Relaxed structures: TiRh

Biaxial strain was applied to TiRh in the (110) plane. Positive strain is tensile. The atoms and the rest of the lattice relaxed, so that the only stress is the imposed one.

TiRh (P4/mmm), unstable to distortion according to a learned potential, relaxed in PBE (VASP):
{"group": "P4/mmm", "cell": {"a": 2.96, "c": 3.415}, "sites": [["Rh", "1a", 0, 0, 0], ["Ti", "1d", 0.5, 0.5, 0.5]]}

TiRh (P4/mmm), -1% biaxial strain in the (110) plane, relaxed in PBE (VASP):
{"group": "Cmmm", "cell": {"a": 4.144, "b": 4.239, "c": 3.381}, "sites": [["Rh", "2a", 0, 0, 0], ["Ti", "2c", 0, 0.5, 0.5]]}

TiRh (P4/mmm), -2% biaxial strain in the (110) plane, relaxed in PBE (VASP):
{"group": "Cmmm", "cell": {"a": 4.102, "b": 4.293, "c": 3.347}, "sites": [["Rh", "2a", 0, 0, 0], ["Ti", "2c", 0, 0.5, 0.5]]}

TiRh (P4/mmm), -3% biaxial strain in the (110) plane, relaxed in PBE (VASP):
{"group": "Cmmm", "cell": {"a": 4.06, "b": 4.347, "c": 3.313}, "sites": [["Rh", "2a", 0, 0, 0], ["Ti", "2c", 0, 0.5, 0.5]]}

TiRh (P4/mmm), -3% biaxial strain in the (110) plane, other dimensions held, relaxed in PBE (VASP):
{"group": "Cmmm", "cell": {"a": 4.06, "b": 4.186, "c": 3.313}, "sites": [["Rh", "2a", 0, 0, 0], ["Ti", "2c", 0, 0.5, 0.5]]}
